Relaxed structures: YIn3N4

In YIn3N4, a fraction x of the In atoms was replaced by Al. Every composition used one cell of 16 atoms with 6 of these sites, and the atoms and the lattice relaxed.

YIn3N4 (R-3m), relaxed in PBEsol (VASP):
{"group": "R-3m", "cell": {"a": 3.352, "c": 32.039}, "sites": [["In", "3a", 0, 0, 0], ["In", "6c", 0, 0, 0.2504], ["N", "6c", 0, 0, 0.1244], ["N", "6c", 0, 0, 0.3748], ["Y", "3b", 0, 0, 0.5]]}

YAlIn2N4 (R-3m), relaxed in PBEsol (VASP):
{"group": "R-3m", "cell": {"a": 3.252, "c": 31.331}, "sites": [["Al", "3a", 0, 0, 0], ["In", "6c", 0, 0, 0.254], ["N", "6c", 0, 0, 0.1224], ["N", "6c", 0, 0, 0.3678], ["Y", "3b", 0, 0, 0.5]]}

YAl3N4 (R-3m), relaxed in PBEsol (VASP):
{"group": "R-3m", "cell": {"a": 3.028, "c": 29.527}, "sites": [["Al", "3a", 0, 0, 0], ["Al", "6c", 0, 0, 0.2549], ["N", "6c", 0, 0, 0.1161], ["N", "6c", 0, 0, 0.3724], ["Y", "3b", 0, 0, 0.5]]}
